Relaxed structures from a DFT study of Ba on Zr's site in ZrO2 (Pca21)

They can include metastable forms and reference structures, such as a clean host or a free molecule. Learned potentials proposed many of the starting structures, and made any amorphous part.

A periodic cell (BaO64Zr31, charge -2), relaxed in r2SCAN:
96
Lattice="10.5722 0 0 5.2861 -10.1442 0 5.2861 0 -10.1948" pbc="T T T"
Ba 10.623 -8.849 -10.164
Zr 16.018 -3.876 -10.187
Zr 13.32 -1.225 -10.175
O 14.637 -9.953 -8.919
O 11.963 -5.309 -8.938
O 17.261 -5.272 -8.906
O 9.313 -4.875 -8.937
O 14.641 -4.909 -8.926
O 11.926 -0.215 -8.933
O 6.791 -0.307 -8.777
O 14.444 -0.001 -8.763
O 16.588 -7.968 -8.351
O 8.7 -7.32 -8.437
O 13.941 -7.295 -8.4
O 11.287 -2.912 -8.375
O 13.944 -2.331 -8.391
O 8.663 -2.223 -8.357
O 5.978 -2.921 -8.33
O 11.359 -7.936 -7.908
Zr 18.33 -8.997 -7.664
Zr 15.691 -6.268 -7.669
Zr 7.757 -3.892 -7.665
Zr 13.04 -3.941 -7.658
Zr 10.396 -1.204 -7.681
Zr 13.07 -8.99 -7.592
Zr 10.379 -6.243 -7.614
Zr 5.123 -1.207 -7.62
O 14.463 -9.987 -6.36
O 6.505 -5.275 -6.376
O 9.141 -4.884 -6.373
O 14.442 -4.9 -6.39
O 11.803 -0.207 -6.399
O 9.161 -9.933 -6.311
O 11.792 -5.282 -6.349
O 6.505 -0.224 -6.3
O 7.236 -7.963 -5.828
O 15.16 -7.262 -5.838
O 9.872 -7.221 -5.757
O 7.224 -2.888 -5.826
O 12.516 -2.898 -5.809
O 4.568 -2.195 -5.811
O 9.871 -2.201 -5.829
O 12.604 -8.046 -5.626
Zr 10.745 -8.95 -5.103
Zr 16.032 -8.969 -5.119
Zr 8.094 -6.269 -5.093
Zr 13.381 -6.265 -5.092
Zr 5.456 -3.89 -5.13
Zr 10.731 -3.884 -5.099
Zr 8.096 -1.19 -5.088
Zr 13.375 -1.177 -5.098
O 6.723 -5.225 -3.852
O 14.62 -4.855 -3.866
O 11.982 -0.165 -3.885
O 9.37 -9.96 -3.81
O 14.651 -9.94 -3.836
O 11.988 -5.261 -3.82
O 9.352 -4.874 -3.831
O 6.712 -0.208 -3.791
O 5.992 -7.932 -3.295
O 8.667 -7.255 -3.307
O 13.92 -7.239 -3.276
O 5.977 -2.874 -3.29
O 11.255 -2.874 -3.275
O 3.334 -2.155 -3.256
O 8.644 -2.211 -3.314
O 11.255 -7.97 -3.229
Zr 7.782 -8.974 -2.576
Zr 13.036 -8.958 -2.57
Zr 5.118 -6.2 -2.612
Zr 10.413 -6.247 -2.566
Zr 7.764 -3.882 -2.575
Zr 13.029 -3.849 -2.565
Zr 5.132 -1.168 -2.533
Zr 10.407 -1.166 -2.536
O 1.384 -0.351 -1.394
O 8.965 -0.015 -1.389
O 9.181 -9.894 -1.266
O 6.515 -5.209 -1.313
O 11.806 -5.242 -1.288
O 9.163 -4.852 -1.295
O 3.859 -4.647 -1.313
O 6.451 -0.16 -1.26
O 7.424 -7.832 -0.9
O 4.495 -6.881 -0.854
O 7.196 -2.885 -0.758
O 12.575 -7.977 -0.703
O 9.976 -7.179 -0.696
O 1.931 -2.906 -0.662
O 9.877 -2.193 -0.702
O 4.6 -2.125 -0.68
Zr 13.362 -6.184 -0.051
Zr 10.724 -8.942 -0.008
Zr 8.123 -6.229 -0.03
Zr 5.42 -3.894 -0.03
Zr 2.799 -1.153 -0.014

A periodic cell (BaO64Zr31), relaxed in r2SCAN:
96
Lattice="10.5722 0 0 5.2861 -10.1442 0 5.2861 0 -10.1948" pbc="T T T"
Ba 10.458 -9.037 -9.84
O 17.968 -9.958 -9.075
O 9.912 -0.17 -9.05
O 12.71 -9.848 -8.903
O 17.247 -5.352 -8.925
O 11.94 -5.243 -8.911
O 9.302 -4.864 -8.935
O 14.564 -4.848 -8.938
O 6.533 -0.871 -8.858
O 11.433 -2.756 -8.578
O 8.733 -7.306 -8.454
O 13.938 -7.252 -8.502
O 8.685 -2.298 -8.379
O 16.536 -7.928 -8.339
O 16.473 -3.116 -8.34
O 14.051 -2.113 -8.349
O 11.376 -7.837 -7.787
Zr 15.643 -6.199 -7.714
Zr 7.726 -3.946 -7.71
Zr 13.048 -3.851 -7.701
Zr 10.367 -6.168 -7.591
Zr 18.28 -8.762 -7.515
Zr 10.407 -1.363 -7.533
Zr 5.293 -1.534 -7.252
Zr 13.184 -8.591 -7.221
O 9.175 -10.019 -6.58
O 14.426 -10.044 -6.38
O 14.42 -4.86 -6.368
O 6.515 -0.08 -6.355
O 11.748 -0.129 -6.447
O 6.473 -5.282 -6.346
O 11.782 -5.212 -6.328
O 9.089 -4.861 -6.346
O 14.874 -7.405 -6.051
O 12.33 -2.763 -5.968
O 6.926 -2.69 -6.05
O 9.717 -7.258 -5.804
O 9.692 -2.288 -5.796
O 17.641 -7.89 -5.749
O 4.405 -2.268 -5.6
O 12.465 -7.931 -5.413
Zr 15.932 -8.975 -5.119
Zr 10.643 -8.929 -5.123
Zr 8.022 -1.171 -5.089
Zr 13.265 -1.125 -5.147
Zr 8.052 -6.237 -5.033
Zr 13.344 -6.139 -4.993
Zr 5.424 -3.967 -5.035
Zr 10.688 -3.894 -5.03
O 9.239 -9.93 -3.929
O 14.544 -9.935 -3.855
O 11.872 -0.178 -3.904
O 6.678 -5.226 -3.814
O 11.951 -5.217 -3.781
O 9.317 -4.901 -3.811
O 14.602 -4.88 -3.805
O 6.608 -0.21 -3.838
O 5.899 -7.958 -3.346
O 8.577 -7.25 -3.268
O 13.881 -7.232 -3.259
O 5.966 -2.862 -3.326
O 11.211 -2.862 -3.274
O 8.581 -2.215 -3.343
O 3.221 -2.113 -3.275
O 11.143 -8.025 -3.196
Zr 12.983 -8.973 -2.594
Zr 7.74 -3.883 -2.567
Zr 5.054 -1.142 -2.612
Zr 7.667 -8.975 -2.516
Zr 5.088 -6.3 -2.504
Zr 10.36 -6.303 -2.513
Zr 13.005 -3.791 -2.489
Zr 10.375 -1.136 -2.526
O 1.334 -0.345 -1.366
O 8.953 -0.003 -1.379
O 9.173 -9.873 -1.31
O 11.754 -5.25 -1.284
O 6.459 -5.215 -1.294
O 9.105 -4.888 -1.29
O 3.811 -4.785 -1.298
O 6.43 -0.243 -1.279
O 7.177 -7.835 -0.893
O 4.529 -2.238 -0.87
O 12.517 -7.921 -0.817
O 4.501 -7.048 -0.783
O 7.145 -2.925 -0.807
O 9.816 -2.235 -0.754
O 9.873 -7.227 -0.687
O 1.91 -2.921 -0.645
Zr 8.034 -6.266 -0.069
Zr 13.358 -6.217 -0.089
Zr 5.384 -3.91 -0.068
Zr 8.021 -1.327 -0.067
Zr 10.827 -8.941 -0.022
Zr 10.702 -3.905 -0.037
Zr 2.927 -1.18 -0.021

A periodic cell (BaO64Zr31, charge +2), relaxed in r2SCAN:
96
Lattice="10.5722 0 0 5.2861 -10.1442 0 5.2861 0 -10.1948" pbc="T T T"
Zr 16 -3.844 -10.186
Zr 10.809 -3.953 -10.122
Zr 18.215 -6.449 -9.845
O 6.487 -0.354 -9.722
O 14.595 -9.939 -8.919
O 11.987 -5.336 -8.896
O 9.246 -4.895 -8.892
O 14.621 -4.854 -8.897
O 11.892 -0.184 -8.889
O 19.737 -10.065 -8.833
O 17.147 -5.138 -8.803
O 16.787 -7.736 -8.585
O 8.761 -7.367 -8.353
O 14.034 -7.247 -8.381
O 6.015 -2.806 -8.361
O 13.876 -2.277 -8.377
O 8.652 -2.14 -8.35
O 11.26 -2.927 -8.323
O 11.391 -7.959 -8.012
Zr 18.331 -9.039 -7.608
Zr 13.139 -8.839 -7.557
Zr 10.413 -6.225 -7.578
Zr 15.677 -6.193 -7.6
Zr 13.042 -3.925 -7.609
Zr 7.782 -3.842 -7.626
Zr 4.986 -1.23 -7.647
Zr 10.418 -1.176 -7.622
O 6.563 -0.22 -6.624
O 14.508 -9.949 -6.363
O 14.451 -4.895 -6.353
O 9.145 -9.954 -6.319
O 11.814 -5.29 -6.313
O 6.537 -5.249 -6.34
O 9.171 -4.871 -6.347
O 11.807 -0.199 -6.295
O 7.218 -7.952 -5.818
O 15.176 -7.277 -5.827
O 9.894 -7.239 -5.755
O 7.223 -2.87 -5.824
O 12.515 -2.896 -5.767
O 4.544 -2.17 -5.81
O 9.873 -2.206 -5.832
O 12.624 -8.058 -5.653
Zr 10.741 -8.987 -5.177
Zr 8.122 -1.182 -5.161
Zr 8.13 -6.258 -5.105
Zr 13.39 -6.264 -5.054
Zr 10.734 -3.889 -5.078
Zr 5.476 -3.846 -5.123
Zr 16.04 -8.956 -5.039
Zr 13.347 -1.182 -5.017
O 14.633 -9.977 -3.854
O 14.625 -4.854 -3.85
O 6.685 -0.245 -3.933
O 9.376 -9.955 -3.83
O 12.006 -5.288 -3.778
O 6.74 -5.241 -3.849
O 9.369 -4.894 -3.807
O 11.987 -0.199 -3.641
O 11.274 -7.994 -3.282
O 14.017 -7.299 -3.29
O 8.664 -7.25 -3.286
O 6.019 -2.917 -3.292
O 8.66 -2.227 -3.337
O 6.014 -7.95 -3.198
O 11.276 -2.915 -3.233
O 3.343 -2.196 -3.231
Zr 13.024 -8.998 -2.669
Zr 5.212 -6.162 -2.749
Zr 10.455 -6.265 -2.559
Zr 5.15 -1.21 -2.614
Zr 7.858 -8.893 -2.503
Zr 7.801 -3.896 -2.539
Zr 12.981 -3.873 -2.542
Zr 10.318 -1.215 -2.525
O 14.266 -10.138 -1.41
O 9.196 -10.017 -1.286
O 6.541 -5.331 -1.285
O 9.199 -4.887 -1.276
O 4.019 -4.807 -1.268
O 6.456 -0.251 -1.298
O 11.823 -5.292 -1.209
O 1.269 -0.345 -1.046
O 4.078 -6.243 -0.917
O 12.621 -8.096 -0.766
O 7.447 -7.916 -0.773
O 4.632 -2.326 -0.795
O 9.992 -7.257 -0.731
O 1.961 -2.957 -0.702
O 7.238 -2.952 -0.7
O 9.821 -2.212 -0.734
Zr 10.722 -9.018 -0.051
Ba 5.092 -8.45 -0.125
Zr 8.176 -6.239 -0.022
Zr 2.998 -1.322 -0.04
Zr 8.036 -1.198 -0.002

A periodic cell (BaO64Zr31, charge +4), relaxed in r2SCAN:
96
Lattice="10.5722 0 0 5.2861 -10.1442 0 5.2861 0 -10.1948" pbc="T T T"
Zr 10.762 -3.854 -10.178
Zr 18.264 -6.432 -9.911
O 12.777 -7.738 -9.186
O 11.902 -0.12 -8.954
O 19.744 -10.04 -8.914
O 14.626 -9.876 -8.935
O 11.979 -5.219 -8.913
O 17.241 -5.076 -8.857
O 14.614 -4.973 -8.942
O 9.263 -4.82 -8.919
O 6.662 -0.225 -8.917
O 16.79 -7.651 -8.669
O 8.858 -7.377 -8.458
O 5.989 -2.858 -8.366
O 11.281 -2.868 -8.401
O 13.916 -2.273 -8.425
O 8.617 -2.083 -8.378
O 11.675 -7.692 -8.18
Zr 18.359 -9.026 -7.676
Zr 5.092 -1.154 -7.747
Zr 10.409 -1.183 -7.711
Zr 13.062 -9.188 -7.562
Zr 10.336 -6.057 -7.628
Zr 15.855 -6.072 -7.638
Zr 13.058 -3.869 -7.609
Zr 7.806 -3.741 -7.626
O 14.286 -7.395 -7.228
O 14.517 -10.005 -6.351
O 9.162 -9.942 -6.392
O 9.146 -4.87 -6.362
O 14.481 -4.883 -6.393
O 6.508 -0.24 -6.39
O 11.84 -0.237 -6.436
O 11.775 -5.269 -6.338
O 6.552 -5.237 -6.346
O 15.097 -7.343 -5.977
O 17.695 -7.944 -5.878
O 9.858 -7.29 -5.913
O 4.574 -2.197 -5.895
O 9.861 -2.237 -5.898
O 7.219 -2.893 -5.784
O 12.495 -2.936 -5.808
O 12.524 -8.108 -5.598
Zr 13.422 -1.26 -5.179
Zr 16.079 -9.14 -5.103
Zr 10.725 -8.982 -5.115
Zr 8.13 -6.309 -5.118
Zr 13.286 -6.271 -5.131
Zr 10.699 -3.873 -5.071
Zr 5.427 -3.845 -5.128
Zr 8.116 -1.23 -5.084
O 9.349 -10.048 -3.87
O 14.67 -10.02 -3.855
O 6.705 -5.288 -3.888
O 14.586 -4.907 -3.902
O 11.998 -0.265 -3.936
O 11.976 -5.326 -3.79
O 9.35 -4.969 -3.84
O 6.682 -0.281 -3.842
O 14.031 -7.342 -3.399
O 8.623 -7.321 -3.305
O 5.975 -2.961 -3.261
O 3.346 -2.254 -3.327
O 8.688 -2.273 -3.338
O 6.039 -8.03 -3.201
O 11.199 -8.02 -3.227
O 11.267 -2.93 -3.249
Zr 5.175 -6.233 -2.817
Zr 7.861 -9.134 -2.738
Zr 13.015 -9.006 -2.69
Zr 7.776 -3.903 -2.633
Zr 12.981 -3.884 -2.579
Zr 5.122 -1.261 -2.563
Zr 10.401 -6.285 -2.549
Zr 10.409 -1.183 -2.503
O 14.249 -10.109 -1.433
O 1.371 -0.177 -1.42
O 9.154 -9.938 -1.31
O 6.577 -5.459 -1.321
O 4.027 -4.886 -1.298
O 9.237 -4.765 -1.332
O 6.433 -0.263 -1.287
O 11.779 -5.316 -1.209
O 4.143 -6.325 -0.936
O 12.505 -8.025 -0.848
O 7.229 -2.988 -0.758
O 1.923 -2.887 -0.767
O 9.594 -7.307 -0.696
O 4.522 -2.243 -0.748
O 9.883 -2.115 -0.689
Ba 5.266 -8.585 -0.171
Zr 10.715 -9.007 -0.101
Zr 8.136 -5.977 -0.076
Zr 10.755 -3.794 -0.024
Zr 8.03 -1.194 -0.035
Zr 2.742 -1.125 -0.045

A periodic cell (BaO64Zr31, charge -1, atomic moments summing to 0.9 μB), relaxed in r2SCAN:
96
Lattice="10.5722 0 0 5.2861 -10.1442 0 5.2861 0 -10.1948" pbc="T T T"
Zr 18.538 -6.203 -10.162
Zr 16.002 -3.868 -10.186
Zr 13.327 -1.22 -10.186
O 14.63 -9.955 -8.935
O 11.969 -5.309 -8.94
O 17.241 -5.256 -8.883
O 9.296 -4.857 -8.912
O 14.645 -4.907 -8.911
O 11.92 -0.222 -8.936
O 19.734 -10.128 -8.793
O 6.749 -0.26 -8.834
O 16.594 -7.955 -8.369
O 8.688 -7.312 -8.422
O 13.941 -7.292 -8.383
O 11.277 -2.919 -8.371
O 13.932 -2.317 -8.386
O 8.642 -2.192 -8.353
O 5.986 -2.9 -8.346
O 11.342 -7.937 -7.926
Zr 18.326 -9.008 -7.666
Zr 7.762 -3.872 -7.652
Zr 10.394 -1.204 -7.684
Zr 13.053 -8.986 -7.61
Zr 15.681 -6.273 -7.642
Zr 10.384 -6.236 -7.606
Zr 13.044 -3.936 -7.648
Zr 5.113 -1.193 -7.647
O 14.469 -9.975 -6.377
O 6.505 -5.266 -6.376
O 9.145 -4.88 -6.364
O 14.431 -4.905 -6.371
O 11.806 -0.213 -6.404
O 9.161 -9.935 -6.325
O 11.794 -5.286 -6.342
O 6.511 -0.226 -6.329
O 7.229 -7.967 -5.826
O 15.169 -7.254 -5.799
O 9.877 -7.222 -5.751
O 7.224 -2.889 -5.817
O 12.513 -2.902 -5.807
O 4.568 -2.192 -5.827
O 9.871 -2.201 -5.835
O 12.609 -8.054 -5.617
Zr 10.741 -8.96 -5.113
Zr 16.032 -8.985 -5.126
Zr 8.105 -6.276 -5.103
Zr 13.377 -6.275 -5.074
Zr 5.453 -3.876 -5.137
Zr 10.731 -3.887 -5.1
Zr 8.1 -1.185 -5.104
Zr 13.376 -1.181 -5.107
O 14.642 -9.939 -3.85
O 6.724 -5.24 -3.862
O 11.979 -0.173 -3.885
O 9.367 -9.97 -3.817
O 11.992 -5.269 -3.805
O 9.351 -4.878 -3.826
O 14.627 -4.853 -3.845
O 6.699 -0.224 -3.81
O 5.982 -7.955 -3.261
O 8.656 -7.261 -3.304
O 5.985 -2.89 -3.292
O 11.267 -2.891 -3.269
O 3.334 -2.178 -3.271
O 8.652 -2.21 -3.323
O 11.261 -7.977 -3.227
O 13.948 -7.232 -3.215
Zr 5.184 -6.192 -2.69
Zr 7.793 -8.986 -2.572
Zr 13.033 -8.979 -2.595
Zr 10.404 -6.257 -2.565
Zr 7.776 -3.88 -2.574
Zr 13.013 -3.851 -2.562
Zr 5.126 -1.188 -2.543
Zr 10.407 -1.168 -2.544
O 1.371 -0.347 -1.389
O 8.973 -0.017 -1.407
O 9.18 -9.93 -1.269
O 11.785 -5.255 -1.272
O 6.526 -5.203 -1.335
O 9.163 -4.86 -1.285
O 3.852 -4.795 -1.266
O 6.45 -0.17 -1.271
O 7.427 -7.841 -0.883
O 12.636 -7.994 -0.694
O 9.987 -7.2 -0.694
O 4.578 -6.693 -0.736
O 1.954 -2.939 -0.683
O 7.204 -2.891 -0.748
O 4.574 -2.197 -0.718
O 9.88 -2.194 -0.711
Zr 10.725 -8.964 -0.009
Ba 5.296 -8.797 -0.018
Zr 8.137 -6.234 -0.024
Zr 5.443 -3.907 -0.005
Zr 2.784 -1.162 -0.021

A periodic cell (BaO64Zr31, charge +1, atomic moments summing to 0.9 μB), relaxed in r2SCAN:
96
Lattice="10.5722 0 0 5.2861 -10.1442 0 5.2861 0 -10.1948" pbc="T T T"
Zr 16.01 -3.845 -10.187
Zr 13.428 -6.12 -10.138
Zr 10.748 -3.902 -10.133
Zr 18.238 -6.455 -9.842
O 19.773 -10.049 -8.885
O 14.645 -9.941 -8.941
O 11.979 -5.27 -8.877
O 9.239 -4.888 -8.899
O 14.621 -4.854 -8.894
O 6.735 -0.183 -8.892
O 11.918 -0.196 -8.935
O 17.151 -5.153 -8.802
O 16.775 -7.748 -8.613
O 8.773 -7.372 -8.375
O 6.007 -2.822 -8.387
O 8.64 -2.162 -8.363
O 13.916 -2.238 -8.367
O 14.006 -7.262 -8.346
O 11.264 -2.904 -8.344
O 11.389 -7.859 -8.004
Zr 18.344 -9.052 -7.652
Zr 10.381 -1.186 -7.664
Zr 5.137 -1.13 -7.701
Zr 13.048 -8.965 -7.642
Zr 10.403 -6.19 -7.572
Zr 15.659 -6.232 -7.59
Zr 13.052 -3.867 -7.604
Zr 7.774 -3.827 -7.626
O 9.174 -9.926 -6.361
O 14.482 -9.946 -6.383
O 14.436 -4.891 -6.362
O 6.527 -0.203 -6.368
O 11.811 -0.197 -6.411
O 11.798 -5.259 -6.304
O 6.515 -5.249 -6.34
O 9.146 -4.859 -6.338
O 7.207 -7.956 -5.865
O 4.582 -2.182 -5.852
O 9.884 -7.22 -5.751
O 15.195 -7.241 -5.777
O 7.222 -2.871 -5.808
O 12.499 -2.891 -5.79
O 9.87 -2.192 -5.834
O 12.6 -8.044 -5.645
Zr 10.755 -8.961 -5.124
Zr 16.029 -8.992 -5.112
Zr 8.108 -6.277 -5.109
Zr 13.372 -6.277 -5.07
Zr 5.453 -3.852 -5.133
Zr 10.715 -3.875 -5.078
Zr 8.106 -1.175 -5.117
Zr 13.399 -1.198 -5.132
O 14.65 -9.97 -3.86
O 11.996 -0.193 -3.902
O 9.368 -10 -3.843
O 6.73 -5.259 -3.841
O 11.988 -5.287 -3.768
O 9.351 -4.897 -3.809
O 14.619 -4.858 -3.845
O 6.691 -0.246 -3.834
O 8.652 -7.29 -3.309
O 13.997 -7.293 -3.284
O 5.991 -2.941 -3.265
O 3.33 -2.221 -3.299
O 8.652 -2.236 -3.315
O 6.017 -7.998 -3.175
O 11.259 -7.99 -3.244
O 11.276 -2.915 -3.234
Zr 5.202 -6.199 -2.762
Zr 7.847 -9.054 -2.629
Zr 13.033 -9 -2.649
Zr 10.405 -6.262 -2.59
Zr 7.784 -3.887 -2.555
Zr 5.12 -1.248 -2.57
Zr 12.985 -3.865 -2.542
Zr 10.411 -1.159 -2.539
O 14.291 -10.116 -1.411
O 1.36 -0.3 -1.393
O 9.204 -10.006 -1.299
O 6.52 -5.371 -1.256
O 3.986 -4.921 -1.254
O 9.177 -4.871 -1.266
O 6.471 -0.289 -1.28
O 11.764 -5.332 -1.196
O 4.125 -6.347 -0.884
O 12.56 -8.084 -0.775
O 7.663 -7.93 -0.774
O 4.53 -2.301 -0.766
O 9.853 -7.288 -0.722
O 7.222 -2.963 -0.7
O 1.946 -2.947 -0.708
O 9.866 -2.182 -0.724
Zr 10.741 -9.083 -0.056
Ba 5.303 -8.587 -0.108
Zr 2.751 -1.152 -0.017
Zr 8.074 -1.214 -0.014

A periodic cell (BaO64Zr31, charge +3, atomic moments summing to 0.9 μB), relaxed in r2SCAN:
96
Lattice="10.5722 0 0 5.2861 -10.1442 0 5.2861 0 -10.1948" pbc="T T T"
Zr 10.762 -3.862 -10.189
Zr 18.248 -6.44 -9.889
O 12.679 -7.776 -9.277
O 11.899 -0.151 -8.965
O 19.742 -10.053 -8.922
O 14.628 -9.871 -8.933
O 11.964 -5.233 -8.924
O 14.607 -4.998 -8.937
O 9.242 -4.823 -8.93
O 6.669 -0.225 -8.921
O 17.199 -5.113 -8.835
O 16.764 -7.69 -8.642
O 8.843 -7.372 -8.442
O 5.997 -2.85 -8.382
O 11.277 -2.881 -8.397
O 13.928 -2.277 -8.419
O 8.623 -2.091 -8.364
O 11.602 -7.732 -8.245
Zr 18.355 -9.043 -7.684
Zr 10.413 -1.184 -7.702
Zr 5.112 -1.139 -7.748
Zr 13.084 -9.128 -7.579
Zr 10.347 -6.059 -7.637
Zr 13.068 -3.884 -7.627
Zr 7.784 -3.764 -7.639
Zr 15.812 -6.151 -7.54
O 14.058 -7.229 -7.353
O 14.53 -9.962 -6.363
O 9.177 -9.938 -6.403
O 11.81 -5.276 -6.361
O 9.174 -4.853 -6.374
O 14.521 -4.803 -6.397
O 6.527 -0.213 -6.406
O 11.839 -0.216 -6.443
O 6.589 -5.226 -6.349
O 7.209 -7.967 -5.883
O 9.902 -7.269 -5.905
O 4.604 -2.156 -5.863
O 9.882 -2.212 -5.875
O 7.23 -2.877 -5.797
O 12.507 -2.926 -5.825
O 12.548 -8.134 -5.551
O 15.321 -7.159 -5.619
Zr 13.373 -6.311 -5.177
Zr 13.416 -1.245 -5.184
Zr 16.065 -9.06 -5.106
Zr 10.723 -8.986 -5.118
Zr 8.137 -6.302 -5.132
Zr 10.729 -3.886 -5.087
Zr 5.441 -3.838 -5.136
Zr 8.126 -1.208 -5.103
O 9.344 -10.042 -3.874
O 14.667 -10 -3.866
O 6.713 -5.285 -3.892
O 9.353 -4.959 -3.853
O 14.576 -4.878 -3.902
O 6.674 -0.294 -3.853
O 11.996 -0.24 -3.946
O 11.976 -5.341 -3.815
O 8.62 -7.317 -3.315
O 13.973 -7.313 -3.312
O 11.267 -2.937 -3.261
O 8.674 -2.266 -3.345
O 3.329 -2.245 -3.318
O 11.175 -8.05 -3.198
O 5.973 -2.971 -3.244
O 6.036 -8.042 -3.124
Zr 5.158 -6.236 -2.839
Zr 7.854 -9.135 -2.734
Zr 13.002 -9.009 -2.69
Zr 10.406 -6.283 -2.574
Zr 7.782 -3.909 -2.635
Zr 12.979 -3.908 -2.602
Zr 5.112 -1.267 -2.574
Zr 10.403 -1.191 -2.529
O 8.946 0 -1.453
O 1.361 -0.205 -1.426
O 9.142 -9.954 -1.308
O 6.58 -5.461 -1.331
O 4.038 -4.887 -1.318
O 9.241 -4.787 -1.339
O 6.425 -0.278 -1.294
O 11.785 -5.332 -1.214
O 4.144 -6.314 -0.918
O 12.516 -8.052 -0.816
O 1.93 -2.915 -0.758
O 9.588 -7.325 -0.702
O 7.239 -3.007 -0.746
O 4.527 -2.246 -0.741
O 9.885 -2.14 -0.705
Ba 5.214 -8.61 -0.214
Zr 10.712 -9.022 -0.105
Zr 8.135 -5.993 -0.072
Zr 10.751 -3.819 -0.017
Zr 8.034 -1.213 -0.038
Zr 2.724 -1.14 -0.037
